Relaxed structures: Cs2Li4AsSb

In Cs2Li4AsSb, every As atom was replaced by P or Bi. Each began in the structure of Cs2Li4AsSb, and the atoms and the lattice relaxed within its symmetry.

Cs2Li4AsSb (Pmm2), relaxed in PBEsol (GPAW):
{"group": "Pmm2", "cell": {"a": 4.637, "b": 7.201, "c": 6.858}, "sites": [["As", "1c", 0.5, 0, 0.4547], ["Cs", "1a", 0, 0, 0.001], ["Cs", "1d", 0.5, 0.5, 0.1953], ["Li", "2g", 0, 0.1786, 0.5049], ["Li", "2h", 0.5, 0.3007, 0.667], ["Sb", "1b", 0, 0.5, 0.7343]]}

Cs2Li4AsSb (Pmm2), relaxed in PBEsol+D3(BJ)+SOC (our DFT code):
{"group": "Pmm2", "cell": {"a": 4.525, "b": 6.953, "c": 6.687}, "sites": [["As", "1c", 0.5, 0, 0.4472], ["Cs", "1a", 0, 0, 0.0009], ["Cs", "1d", 0.5, 0.5, 0.1984], ["Li", "2g", 0, 0.1809, 0.5001], ["Li", "2h", 0.5, 0.297, 0.6711], ["Sb", "1b", 0, 0.5, 0.7403]]}

Cs2Li4AsSb (Pmm2), relaxed in r2SCAN+D4 (our DFT code):
{"group": "Pmm2", "cell": {"a": 4.639, "b": 7.281, "c": 6.916}, "sites": [["As", "1c", 0.5, 0, 0.4632], ["Cs", "1a", 0, 0, 0.0019], ["Cs", "1d", 0.5, 0.5, 0.1938], ["Li", "2g", 0, 0.1759, 0.509], ["Li", "2h", 0.5, 0.3025, 0.663], ["Sb", "1b", 0, 0.5, 0.7264]]}

Cs2Li4AsSb (Pmm2), relaxed in HSEsol+SOC (our DFT code):
{"group": "Pmm2", "cell": {"a": 4.606, "b": 7.215, "c": 6.819}, "sites": [["As", "1c", 0.5, 0, 0.4604], ["Cs", "1a", 0, 0, 0.9998], ["Cs", "1d", 0.5, 0.5, 0.1958], ["Li", "2g", 0, 0.1766, 0.5068], ["Li", "2h", 0.5, 0.302, 0.6651], ["Sb", "1b", 0, 0.5, 0.7292]]}

Cs2Li4PSb (Pmm2), relaxed in PBEsol (GPAW):
{"group": "Pmm2", "cell": {"a": 4.569, "b": 7.12, "c": 6.809}, "sites": [["Cs", "1a", 0, 0, 0.0042], ["Cs", "1d", 0.5, 0.5, 0.1973], ["Li", "2g", 0, 0.1749, 0.5032], ["Li", "2h", 0.5, 0.2954, 0.664], ["P", "1c", 0.5, 0, 0.4592], ["Sb", "1b", 0, 0.5, 0.7341]]}

Cs2Li4PSb (Pmm2), relaxed in r2SCAN (our DFT code):
{"group": "Pmm2", "cell": {"a": 4.586, "b": 7.234, "c": 6.894}, "sites": [["Cs", "1a", 0, 0, 0.0049], ["Cs", "1d", 0.5, 0.5, 0.1945], ["Li", "2g", 0, 0.1719, 0.5085], ["Li", "2h", 0.5, 0.2979, 0.6594], ["P", "1c", 0.5, 0, 0.4691], ["Sb", "1b", 0, 0.5, 0.7249]]}

Cs2Li4PSb (Pmm2), relaxed in PBEsol+D3(BJ)+SOC (our DFT code):
{"group": "Pmm2", "cell": {"a": 4.458, "b": 6.864, "c": 6.657}, "sites": [["Cs", "1a", 0, 0, 0.006], ["Cs", "1d", 0.5, 0.5, 0.1999], ["Li", "2g", 0, 0.1774, 0.4984], ["Li", "2h", 0.5, 0.2913, 0.6679], ["P", "1c", 0.5, 0, 0.4506], ["Sb", "1b", 0, 0.5, 0.7401]]}

Cs2Li4PSb (Pmm2), relaxed in r2SCAN+D4 (our DFT code):
{"group": "Pmm2", "cell": {"a": 4.574, "b": 7.197, "c": 6.874}, "sites": [["Cs", "1a", 0, 0, 0.0052], ["Cs", "1d", 0.5, 0.5, 0.195], ["Li", "2g", 0, 0.1723, 0.5077], ["Li", "2h", 0.5, 0.2973, 0.66], ["P", "1c", 0.5, 0, 0.4673], ["Sb", "1b", 0, 0.5, 0.7261]]}

Cs2Li4PSb (Pmm2), relaxed in HSEsol+SOC (our DFT code):
{"group": "Pmm2", "cell": {"a": 4.538, "b": 7.13, "c": 6.774}, "sites": [["Cs", "1a", 0, 0, 0.0034], ["Cs", "1d", 0.5, 0.5, 0.1972], ["Li", "2g", 0, 0.1729, 0.5055], ["Li", "2h", 0.5, 0.2966, 0.6619], ["P", "1c", 0.5, 0, 0.4645], ["Sb", "1b", 0, 0.5, 0.7291]]}

Cs2Li4BiSb (Pmm2), relaxed in PBEsol+D3(BJ)+SOC (our DFT code):
{"group": "Pmm2", "cell": {"a": 4.725, "b": 7.234, "c": 6.832}, "sites": [["Bi", "1c", 0.5, 0, 0.435], ["Cs", "1a", 0, 0, 0.9849], ["Cs", "1d", 0.5, 0.5, 0.1931], ["Li", "2g", 0, 0.1946, 0.5059], ["Li", "2h", 0.5, 0.3115, 0.6808], ["Sb", "1b", 0, 0.5, 0.7427]]}

Cs2Li4BiSb (Pmm2), relaxed in r2SCAN+D4 (our DFT code):
{"group": "Pmm2", "cell": {"a": 4.851, "b": 7.568, "c": 7.09}, "sites": [["Bi", "1c", 0.5, 0, 0.4487], ["Cs", "1a", 0, 0, 0.9886], ["Cs", "1d", 0.5, 0.5, 0.1901], ["Li", "2g", 0, 0.1895, 0.5141], ["Li", "2h", 0.5, 0.3166, 0.6723], ["Sb", "1b", 0, 0.5, 0.7289]]}

Cs2Li4BiSb (Pmm2), relaxed in HSEsol+SOC (our DFT code):
{"group": "Pmm2", "cell": {"a": 4.808, "b": 7.487, "c": 7.002}, "sites": [["Bi", "1c", 0.5, 0, 0.4466], ["Cs", "1a", 0, 0, 0.9875], ["Cs", "1d", 0.5, 0.5, 0.1914], ["Li", "2g", 0, 0.1902, 0.512], ["Li", "2h", 0.5, 0.3159, 0.6742], ["Sb", "1b", 0, 0.5, 0.7311]]}
